Relaxed structures: TiAl3

The amount of Sb in TiAl3 was varied, by putting it in place of one Ti atom in cells of 36 and 20 atoms. In each cell the atoms and the lattice relaxed.

TiAl3 (I4/mmm), relaxed in rMS-RPBEl (VASP):
{"group": "I4/mmm", "cell": {"a": 3.858, "c": 8.62}, "sites": [["Al", "2b", 0, 0, 0.5], ["Al", "4d", 0, 0.5, 0.25], ["Ti", "2a", 0, 0, 0]]}

TiAl3 (I4/mmm), relaxed in r2SCAN+D3(BJ) (our DFT code):
{"group": "I4/mmm", "cell": {"a": 3.803, "c": 8.501}, "sites": [["Al", "2b", 0, 0, 0.5], ["Al", "4d", 0, 0.5, 0.25], ["Ti", "2a", 0, 0, 0]]}

Sb substituting for Ti in TiAl3 (I4/mmm), 11.1% Sb, relaxed in r2SCAN (our DFT code):
{"group": "I4/mmm", "cell": {"a": 11.639, "c": 8.508}, "sites": [["Al", "2b", 0, 0, 0.5], ["Al", "4d", 0, 0.5, 0.25], ["Al", "8h", 0.1736, 0.1736, 0], ["Al", "8j", 0, 0.3359, 0.5], ["Al", "16k", 0.1666, 0.3334, 0.25], ["Al", "16n", 0, 0.1754, 0.2548], ["Sb", "2a", 0, 0, 0], ["Ti", "8h", 0.1626, 0.1626, 0.5], ["Ti", "8i", 0, 0.3325, 0]]}

Sb substituting for Ti in TiAl3 (I4/mmm), 11.1% Sb, relaxed in PBEsol (our DFT code):
{"group": "I4/mmm", "cell": {"a": 11.611, "c": 8.512}, "sites": [["Al", "2b", 0, 0, 0.5], ["Al", "4d", 0, 0.5, 0.25], ["Al", "8h", 0.1737, 0.1737, 0], ["Al", "8j", 0, 0.3361, 0.5], ["Al", "16k", 0.1666, 0.3334, 0.25], ["Al", "16n", 0, 0.1751, 0.2556], ["Sb", "2a", 0, 0, 0], ["Ti", "8h", 0.1628, 0.1628, 0.5], ["Ti", "8i", 0, 0.3324, 0]]}

Sb substituting for Ti in TiAl3 (I4/mmm), 11.1% Sb, relaxed in rMS-RPBEl (VASP):
{"group": "I4/mmm", "cell": {"a": 11.723, "c": 8.585}, "sites": [["Al", "2b", 0, 0, 0.5], ["Al", "4d", 0, 0.5, 0.25], ["Al", "8h", 0.1736, 0.1736, 0], ["Al", "8j", 0, 0.3359, 0.5], ["Al", "16k", 0.1667, 0.3333, 0.25], ["Al", "16n", 0, 0.1748, 0.2549], ["Sb", "2a", 0, 0, 0], ["Ti", "8h", 0.1624, 0.1624, 0.5], ["Ti", "8i", 0, 0.3321, 0]]}

Sb substituting for Ti in TiAl3 (I4/mmm), 11.1% Sb, relaxed in r2SCAN+D3(BJ) (our DFT code):
{"group": "I4/mmm", "cell": {"a": 11.568, "c": 8.454}, "sites": [["Al", "2b", 0, 0, 0.5], ["Al", "4d", 0, 0.5, 0.25], ["Al", "8h", 0.1735, 0.1735, 0], ["Al", "8j", 0, 0.3359, 0.5], ["Al", "16k", 0.1666, 0.3334, 0.25], ["Al", "16n", 0, 0.1752, 0.2547], ["Sb", "2a", 0, 0, 0], ["Ti", "8h", 0.1627, 0.1627, 0.5], ["Ti", "8i", 0, 0.3326, 0]]}

Sb substituting for Ti in TiAl3 (I4/mmm), 11.1% Sb, relaxed in HSE06 (our DFT code):
{"group": "I4/mmm", "cell": {"a": 11.633, "c": 8.537}, "sites": [["Al", "2b", 0, 0, 0.5], ["Al", "4d", 0, 0.5, 0.25], ["Al", "8h", 0.1743, 0.1743, 0], ["Al", "8j", 0, 0.3366, 0.5], ["Al", "16k", 0.1665, 0.3335, 0.25], ["Al", "16n", 0, 0.176, 0.2552], ["Sb", "2a", 0, 0, 0], ["Ti", "8h", 0.1621, 0.1621, 0.5], ["Ti", "8i", 0, 0.3316, 0]]}

Sb substituting for Ti in TiAl3 (I4/mmm), 20% Sb, relaxed in r2SCAN (our DFT code):
{"group": "I4/m", "cell": {"a": 8.821, "c": 8.37}, "sites": [["Al", "2b", 0, 0, 0.5], ["Al", "4d", 0, 0.5, 0.25], ["Al", "8h", 0.0952, 0.3094, 0], ["Al", "16i", 0.1035, 0.7888, 0.2554], ["Sb", "2a", 0, 0, 0], ["Ti", "8h", 0.0984, 0.2913, 0.5]]}

Sb substituting for Ti in TiAl3 (I4/mmm), 20% Sb, relaxed in PBEsol (our DFT code):
{"group": "I4/m", "cell": {"a": 8.795, "c": 8.392}, "sites": [["Al", "2b", 0, 0, 0.5], ["Al", "4d", 0, 0.5, 0.25], ["Al", "8h", 0.0955, 0.3099, 0], ["Al", "16i", 0.1032, 0.7892, 0.2563], ["Sb", "2a", 0, 0, 0], ["Ti", "8h", 0.0991, 0.2916, 0.5]]}

Sb substituting for Ti in TiAl3 (I4/mmm), 20% Sb, relaxed in LDA (VASP):
{"group": "I4/m", "cell": {"a": 8.731, "c": 8.34}, "sites": [["Al", "2b", 0, 0, 0.5], ["Al", "4d", 0, 0.5, 0.25], ["Al", "8h", 0.0953, 0.3108, 0], ["Al", "16i", 0.1033, 0.7889, 0.2569], ["Sb", "2a", 0, 0, 0], ["Ti", "8h", 0.0993, 0.2914, 0.5]]}

Sb substituting for Ti in TiAl3 (I4/mmm), 20% Sb, relaxed in rMS-RPBEl (VASP):
{"group": "I4/m", "cell": {"a": 8.877, "c": 8.465}, "sites": [["Al", "2b", 0, 0, 0.5], ["Al", "4d", 0, 0.5, 0.25], ["Al", "8h", 0.0955, 0.3099, 0], ["Al", "16i", 0.1029, 0.7895, 0.256], ["Sb", "2a", 0, 0, 0], ["Ti", "8h", 0.0995, 0.292, 0.5]]}

Sb substituting for Ti in TiAl3 (I4/mmm), 20% Sb, relaxed in r2SCAN+D3(BJ) (our DFT code):
{"group": "I4/m", "cell": {"a": 8.767, "c": 8.314}, "sites": [["Al", "2b", 0, 0, 0.5], ["Al", "4d", 0, 0.5, 0.25], ["Al", "8h", 0.0954, 0.3094, 0], ["Al", "16i", 0.1034, 0.7891, 0.2552], ["Sb", "2a", 0, 0, 0], ["Ti", "8h", 0.0984, 0.2914, 0.5]]}

Sb substituting for Ti in TiAl3 (I4/mmm), 20% Sb, relaxed in HSE06 (our DFT code):
{"group": "I4/m", "cell": {"a": 8.819, "c": 8.4}, "sites": [["Al", "2b", 0, 0, 0.5], ["Al", "4d", 0, 0.5, 0.25], ["Al", "8h", 0.0942, 0.3102, 0], ["Al", "16i", 0.1036, 0.7885, 0.2568], ["Sb", "2a", 0, 0, 0], ["Ti", "8h", 0.099, 0.2916, 0.5]]}
